Tetragonal Ta2VRh from first principles

The starting structure is a calculated one from the Alexandria database (agm001146502).

Method
Structure relaxed by r2SCAN in our DFT code. Also run on that structure: RPA@r2SCAN (VASP). Relaxed separately: the hybrid HSE06 (our DFT code) and PBEsol (our DFT code).

Computing times, on virtual CPUs of a shared AMD EPYC server
Method | k-points | One run
r2SCAN (our DFT code) | 12×12×6 | 42 s on 1 CPU
r2SCAN (VASP) | 12×12×6 | not given
PBEsol (our DFT code) | 12×12×6 | 30 s on 1 CPU
rSCAN (VASP) | 12×12×6 | not given
HSE06 (our DFT code) | 10×10×5 | 24 s on 4 CPUs
RPA@r2SCAN (VASP) | n/a | not given
One run is the wall time to compute the 4-atom cell from scratch, at fixed geometry with those k-points, plus any analysis of its bands, orbitals and charges, which differs between methods. The RPA's time for a cell covers about twenty starts of its program, on the primitive cell and several k-meshes, which count as one run.

The RPA's numerical error is about 5 meV per atom in a crystal with a clear gap and 15 in one without, or at times three times that, so it doesn't resolve smaller differences. The Fermi velocity is from interpolated bands, which at times puts it 10 to 20% too low. HSE06 tends to make a metal's bands too wide and its moments too large, so a GGA is often nearer to measurement. The density of states is a broadened average over interpolated bands, and can be 20% or more from the value at the Fermi level itself.

Properties
Formation energy (eV/atom): r2SCAN gives −0.327, HSE06 gives −0.424, PBEsol gives −0.295, RPA@r2SCAN gives −0.294
Volume per atom (Å³): r2SCAN gives 15.64, HSE06 gives 15.55, PBEsol gives 15.38
Bulk modulus (GPa): HSE06 gives 237, PBEsol gives 234
Density of states at E_F (states/eV per atom): r2SCAN gives 0.82, HSE06 gives 0.64, PBEsol gives 0.85
Shear modulus (GPa): PBEsol gives 67
Debye temperature from elasticity (K): PBEsol gives 297
Highest phonon at Γ (cm⁻¹): r2SCAN gives 286, HSE06 gives 299, PBEsol gives 281
Mean Fermi velocity (10⁵ m/s): r2SCAN gives 3.5, HSE06 gives 3.9, PBEsol gives 3.4

It has no band gap in r2SCAN, and the states at the Fermi level are mainly Ta d and V d. It has none in HSE06 either.

Stability
At 0 K, r2SCAN finds no imaginary vibration at the zone centre.

Structure
{"space_group": "P4/mmm (No. 123)", "abc_angstrom": [3.148, 3.148, 6.313], "angles": [90, 90, 90], "sites": [["V", "1c", 0.5, 0.5, 0], ["Rh", "1d", 0.5, 0.5, 0.5], ["Ta", "2g", 0, 0, 0.2413]]}